Crystal record: Al5PNAsSb2 (Cm)

This crystal was built from Al5P2AsSb2 (Imm2; itself made from AlSb by substitution) by replacing 50% of the P by N in an ordered pattern.

We optimised the atoms and lattice with plane-wave r2SCAN in VASP, keeping the symmetry. For comparison we relaxed it with PBEsol (VASP) and the machine-learned potential SevenNet-0.

Computing times, on virtual CPUs of a shared Intel Xeon server
Method | k-points | One run
r2SCAN (VASP) | 8×8×8 | not given
r2SCAN (GPAW) | 8×8×8 | 74 min on 8 CPUs
PBEsol (VASP) | 8×8×8 | not given
r2SCAN+rVV10 (VASP) | 8×8×8 | not given
TASK (VASP) | 8×8×8 | not given
HSE06 (VASP) | 4×4×4 | not given
MN12-SX (VASP) | 4×4×4 | not given
SevenNet-0 | n/a | under 1 s on 1 CPU
One run is the wall time to compute the 10-atom cell from scratch, at fixed geometry with those k-points, plus any analysis of its bands, orbitals and charges, which differs between methods.

A machine-learned potential finds that this structure, once disturbed, distorts and gains at least 15 meV per atom. The formation energy's elemental references include orthorhombic P.

Property | r2SCAN | PBEsol | SevenNet-0
Formation energy (eV/atom) | −0.445 | −0.322 | −0.363
Volume per atom (Å³) | 21.44 | 21.23 | 21.62
Bulk modulus (GPa) | n/a | n/a | 68

It has no band gap in r2SCAN.

At 0 K, SevenNet-0 finds no imaginary vibration in a supercell of 80 atoms.

The crystal is monoclinic (Cm). Its primitive cell in POSCAR format:
Al5PNAsSb2
1.0
3.9245 0 0
0 -0.0073 5.4525
1.9623 -10.0245 2.7395
Al N P As Sb
5 1 1 1 2
Direct
0.8782 0.9369 0.2435
0.2911 0.2035 0.4178
0.7259 0.7222 0.5481
0.1033 0.1575 0.7934
0.5008 0.5081 0.9984
0.7962 0.0313 0.4077
0.211 0.4543 0.5781
0.9923 0.2413 0.0154
0.3883 0.634 0.2234
0.6129 0.8609 0.7743